Relaxed structures: Ta5B2Ge

In Ta5B2Ge, one Ta atom in 20 (4-fold site) was replaced by Zr, Nb or Hf. All runs used one cell of 32 atoms, in which the atoms and the lattice relaxed.

Ta5B2Ge (Fmmm), relaxed in r2SCAN:
{"group": "Fmmm", "cell": {"a": 8.834, "b": 8.837, "c": 11.614}, "sites": [["B", "8g", 0.1195, 0, 0.5], ["B", "8h", 0, 0.1194, 0], ["Ge", "8f", 0.25, 0.25, 0.25], ["Ta", "8e", 0.25, 0.25, 0], ["Ta", "16m", 0, 0.1659, 0.3628], ["Ta", "16n", 0.166, 0, 0.1373]]}

Ta5B2Ge (Fmmm), relaxed in PBEsol:
{"group": "Fmmm", "cell": {"a": 8.794, "b": 8.796, "c": 11.563}, "sites": [["B", "8g", 0.1196, 0, 0.5], ["B", "8h", 0, 0.1196, 0], ["Ge", "8f", 0.25, 0.25, 0.25], ["Ta", "8e", 0.25, 0.25, 0], ["Ta", "16m", 0, 0.1659, 0.3628], ["Ta", "16n", 0.166, 0, 0.1372]]}

Ta5B2Ge (Fmmm), relaxed in HSE06:
{"group": "Fmmm", "cell": {"a": 8.824, "b": 8.828, "c": 11.607}, "sites": [["B", "8g", 0.1192, 0, 0.5], ["B", "8h", 0, 0.1192, 0], ["Ge", "8f", 0.25, 0.25, 0.25], ["Ta", "8e", 0.25, 0.25, 0], ["Ta", "16m", 0, 0.166, 0.3627], ["Ta", "16n", 0.1661, 0, 0.1373]]}

Ta5B2Ge (Fmmm), relaxed in HISS:
{"group": "Fmmm", "cell": {"a": 8.796, "b": 8.801, "c": 11.573}, "sites": [["B", "8g", 0.1188, 0, 0.5], ["B", "8h", 0, 0.1188, 0], ["Ge", "8f", 0.25, 0.25, 0.25], ["Ta", "8e", 0.25, 0.25, 0], ["Ta", "16m", 0, 0.1661, 0.3625], ["Ta", "16n", 0.1663, 0, 0.1376]]}

Zr substituting for Ta (4-fold site) in Ta5B2Ge (Fmmm), 1 in 20, relaxed in r2SCAN:
{"group": "C2/m", "cell": {"a": 8.869, "b": 11.621, "c": 8.867, "beta": 90.0}, "sites": [["B", "4i", 0.1304, 0.5, 0.2513], ["B", "4i", 0.1334, 0, 0.747], ["B", "4i", 0.2473, 0.5, 0.8665], ["B", "4i", 0.249, 0.5, 0.6303], ["Ge", "4g", 0, 0.2495, 0], ["Ge", "4h", 0, 0.2499, 0.5], ["Ta", "2b", 0, 0.5, 0], ["Ta", "2c", 0, 0, 0.5], ["Ta", "2d", 0, 0.5, 0.5], ["Ta", "8j", 0.0828, 0.3631, 0.7491], ["Ta", "8j", 0.0852, 0.1377, 0.2523], ["Ta", "8j", 0.2482, 0.3628, 0.0849], ["Ta", "8j", 0.2496, 0.3626, 0.4168], ["Zr", "2a", 0, 0, 0]]}

Zr substituting for Ta (4-fold site) in Ta5B2Ge (Fmmm), 1 in 20, relaxed in PBEsol:
{"group": "C2/m", "cell": {"a": 8.825, "b": 11.571, "c": 8.824, "beta": 90.0}, "sites": [["B", "4i", 0.1304, 0.5, 0.2512], ["B", "4i", 0.1332, 0, 0.747], ["B", "4i", 0.2473, 0.5, 0.8666], ["B", "4i", 0.2491, 0.5, 0.6303], ["Ge", "4g", 0, 0.2496, 0], ["Ge", "4h", 0, 0.2498, 0.5], ["Ta", "2b", 0, 0.5, 0], ["Ta", "2c", 0, 0, 0.5], ["Ta", "2d", 0, 0.5, 0.5], ["Ta", "8j", 0.0829, 0.3631, 0.7492], ["Ta", "8j", 0.085, 0.1375, 0.252], ["Ta", "8j", 0.2484, 0.363, 0.0848], ["Ta", "8j", 0.2496, 0.3627, 0.4168], ["Zr", "2a", 0, 0, 0]]}

Zr substituting for Ta (4-fold site) in Ta5B2Ge (Fmmm), 1 in 20, relaxed in HSE06:
{"group": "C2/m", "cell": {"a": 8.858, "b": 11.615, "c": 8.855, "beta": 90.01}, "sites": [["B", "4i", 0.1307, 0.5, 0.2512], ["B", "4i", 0.1333, 0, 0.7473], ["B", "4i", 0.2476, 0.5, 0.8667], ["B", "4i", 0.2491, 0.5, 0.6306], ["Ge", "4g", 0, 0.2494, 0], ["Ge", "4h", 0, 0.2499, 0.5], ["Ta", "2b", 0, 0.5, 0], ["Ta", "2c", 0, 0, 0.5], ["Ta", "2d", 0, 0.5, 0.5], ["Ta", "8j", 0.0828, 0.3631, 0.7491], ["Ta", "8j", 0.0849, 0.1376, 0.2523], ["Ta", "8j", 0.2482, 0.3629, 0.0848], ["Ta", "8j", 0.2496, 0.3626, 0.4168], ["Zr", "2a", 0, 0, 0]]}

Zr substituting for Ta (4-fold site) in Ta5B2Ge (Fmmm), 1 in 20, relaxed in HISS:
{"group": "C2/m", "cell": {"a": 8.833, "b": 11.578, "c": 8.829, "beta": 90.01}, "sites": [["B", "4i", 0.1309, 0.5, 0.2512], ["B", "4i", 0.1334, 0, 0.7474], ["B", "4i", 0.2477, 0.5, 0.8666], ["B", "4i", 0.2491, 0.5, 0.6308], ["Ge", "4g", 0, 0.2494, 0], ["Ge", "4h", 0, 0.2499, 0.5], ["Ta", "2b", 0, 0.5, 0], ["Ta", "2c", 0, 0, 0.5], ["Ta", "2d", 0, 0.5, 0.5], ["Ta", "8j", 0.0827, 0.3629, 0.7491], ["Ta", "8j", 0.0849, 0.1379, 0.2524], ["Ta", "8j", 0.2481, 0.3625, 0.0847], ["Ta", "8j", 0.2496, 0.3624, 0.4169], ["Zr", "2a", 0, 0, 0]]}

Nb substituting for Ta (4-fold site) in Ta5B2Ge (Fmmm), 1 in 20, relaxed in r2SCAN:
{"group": "C2/m", "cell": {"a": 8.84, "b": 11.611, "c": 8.837, "beta": 90.0}, "sites": [["B", "4i", 0.1306, 0.5, 0.7498], ["B", "4i", 0.1317, 0, 0.2511], ["B", "4i", 0.2489, 0.5, 0.1316], ["B", "4i", 0.2498, 0.5, 0.3694], ["Ge", "4g", 0, 0.2502, 0], ["Ge", "4h", 0, 0.2497, 0.5], ["Nb", "2a", 0, 0, 0], ["Ta", "2b", 0, 0.5, 0], ["Ta", "2c", 0, 0, 0.5], ["Ta", "2d", 0, 0.5, 0.5], ["Ta", "8j", 0.0839, 0.3627, 0.2503], ["Ta", "8j", 0.0839, 0.1369, 0.7503], ["Ta", "8j", 0.2497, 0.1369, 0.0837], ["Ta", "8j", 0.2498, 0.3626, 0.5839]]}

Nb substituting for Ta (4-fold site) in Ta5B2Ge (Fmmm), 1 in 20, relaxed in PBEsol:
{"group": "C2/m", "cell": {"a": 8.798, "b": 11.562, "c": 8.795, "beta": 90.0}, "sites": [["B", "4i", 0.1305, 0.5, 0.2501], ["B", "4i", 0.1314, 0, 0.7491], ["B", "4i", 0.2491, 0.5, 0.8687], ["B", "4i", 0.2499, 0.5, 0.6304], ["Ge", "4g", 0, 0.2502, 0], ["Ge", "4h", 0, 0.2497, 0.5], ["Nb", "2a", 0, 0, 0], ["Ta", "2b", 0, 0.5, 0], ["Ta", "2c", 0, 0, 0.5], ["Ta", "2d", 0, 0.5, 0.5], ["Ta", "8j", 0.0839, 0.1368, 0.2497], ["Ta", "8j", 0.084, 0.3628, 0.7498], ["Ta", "8j", 0.2497, 0.1368, 0.9163], ["Ta", "8j", 0.2498, 0.3627, 0.4161]]}

Nb substituting for Ta (4-fold site) in Ta5B2Ge (Fmmm), 1 in 20, relaxed in HSE06:
{"group": "C2/m", "cell": {"a": 8.829, "b": 11.602, "c": 8.826, "beta": 90.0}, "sites": [["B", "4i", 0.1309, 0.5, 0.7498], ["B", "4i", 0.1318, 0, 0.2509], ["B", "4i", 0.249, 0.5, 0.1317], ["B", "4i", 0.2498, 0.5, 0.3692], ["Ge", "4g", 0, 0.2502, 0], ["Ge", "4h", 0, 0.2496, 0.5], ["Nb", "2a", 0, 0, 0], ["Ta", "2b", 0, 0.5, 0], ["Ta", "2c", 0, 0, 0.5], ["Ta", "2d", 0, 0.5, 0.5], ["Ta", "8j", 0.0838, 0.1368, 0.7504], ["Ta", "8j", 0.0838, 0.3627, 0.2502], ["Ta", "8j", 0.2496, 0.1369, 0.0835], ["Ta", "8j", 0.2498, 0.3626, 0.5838]]}

Nb substituting for Ta (4-fold site) in Ta5B2Ge (Fmmm), 1 in 20, relaxed in HISS:
{"group": "C2/m", "cell": {"a": 8.804, "b": 11.566, "c": 8.799, "beta": 90.0}, "sites": [["B", "4i", 0.1311, 0.5, 0.7498], ["B", "4i", 0.1322, 0, 0.251], ["B", "4i", 0.2489, 0.5, 0.132], ["B", "4i", 0.2498, 0.5, 0.369], ["Ge", "4g", 0, 0.2502, 0], ["Ge", "4h", 0, 0.2496, 0.5], ["Nb", "2a", 0, 0, 0], ["Ta", "2b", 0, 0.5, 0], ["Ta", "2c", 0, 0, 0.5], ["Ta", "2d", 0, 0.5, 0.5], ["Ta", "8j", 0.0837, 0.137, 0.7504], ["Ta", "8j", 0.0837, 0.3624, 0.2503], ["Ta", "8j", 0.2495, 0.1371, 0.0834], ["Ta", "8j", 0.2498, 0.3623, 0.5837]]}

Hf substituting for Ta (4-fold site) in Ta5B2Ge (Fmmm), 1 in 20, relaxed in r2SCAN:
{"group": "C2/m", "cell": {"a": 8.86, "b": 11.619, "c": 8.858, "beta": 90.01}, "sites": [["B", "4i", 0.1303, 0.5, 0.2508], ["B", "4i", 0.1315, 0, 0.7488], ["B", "4i", 0.249, 0.5, 0.8684], ["B", "4i", 0.2494, 0.5, 0.6303], ["Ge", "4g", 0, 0.2489, 0], ["Ge", "4h", 0, 0.2502, 0.5], ["Hf", "2a", 0, 0, 0], ["Ta", "2b", 0, 0.5, 0], ["Ta", "2c", 0, 0, 0.5], ["Ta", "2d", 0, 0.5, 0.5], ["Ta", "8j", 0.0833, 0.3631, 0.7496], ["Ta", "8j", 0.0851, 0.1379, 0.2523], ["Ta", "8j", 0.248, 0.3624, 0.085], ["Ta", "8j", 0.2499, 0.3628, 0.4165]]}

Hf substituting for Ta (4-fold site) in Ta5B2Ge (Fmmm), 1 in 20, relaxed in PBEsol:
{"group": "C2/m", "cell": {"a": 8.817, "b": 11.569, "c": 8.816, "beta": 90.01}, "sites": [["B", "4i", 0.1302, 0.5, 0.2508], ["B", "4i", 0.1316, 0, 0.7486], ["B", "4i", 0.2488, 0.5, 0.8683], ["B", "4i", 0.2494, 0.5, 0.6302], ["Ge", "4g", 0, 0.249, 0], ["Ge", "4h", 0, 0.2502, 0.5], ["Hf", "2a", 0, 0, 0], ["Ta", "2b", 0, 0.5, 0], ["Ta", "2c", 0, 0, 0.5], ["Ta", "2d", 0, 0.5, 0.5], ["Ta", "8j", 0.0833, 0.3631, 0.7496], ["Ta", "8j", 0.085, 0.1377, 0.2521], ["Ta", "8j", 0.2481, 0.3626, 0.085], ["Ta", "8j", 0.2498, 0.3629, 0.4165]]}

Hf substituting for Ta (4-fold site) in Ta5B2Ge (Fmmm), 1 in 20, relaxed in HSE06:
{"group": "C2/m", "cell": {"a": 8.852, "b": 11.613, "c": 8.849, "beta": 90.01}, "sites": [["B", "4i", 0.1305, 0.5, 0.2508], ["B", "4i", 0.1318, 0, 0.7487], ["B", "4i", 0.2491, 0.5, 0.8683], ["B", "4i", 0.2494, 0.5, 0.6306], ["Ge", "4g", 0, 0.2489, 0], ["Ge", "4h", 0, 0.2502, 0.5], ["Hf", "2a", 0, 0, 0], ["Ta", "2b", 0, 0.5, 0], ["Ta", "2c", 0, 0, 0.5], ["Ta", "2d", 0, 0.5, 0.5], ["Ta", "8j", 0.0831, 0.3631, 0.7495], ["Ta", "8j", 0.085, 0.1379, 0.2524], ["Ta", "8j", 0.2478, 0.3624, 0.085], ["Ta", "8j", 0.2499, 0.3628, 0.4167]]}

Hf substituting for Ta (4-fold site) in Ta5B2Ge (Fmmm), 1 in 20, relaxed in HISS:
{"group": "C2/m", "cell": {"a": 8.826, "b": 11.576, "c": 8.822, "beta": 90.01}, "sites": [["B", "4i", 0.1308, 0.5, 0.2508], ["B", "4i", 0.1319, 0, 0.7488], ["B", "4i", 0.2492, 0.5, 0.8682], ["B", "4i", 0.2495, 0.5, 0.6309], ["Ge", "4g", 0, 0.2489, 0], ["Ge", "4h", 0, 0.2502, 0.5], ["Hf", "2a", 0, 0, 0], ["Ta", "2b", 0, 0.5, 0], ["Ta", "2c", 0, 0, 0.5], ["Ta", "2d", 0, 0.5, 0.5], ["Ta", "8j", 0.0831, 0.3629, 0.7495], ["Ta", "8j", 0.0849, 0.1382, 0.2524], ["Ta", "8j", 0.2479, 0.3621, 0.0849], ["Ta", "8j", 0.2499, 0.3626, 0.4168]]}
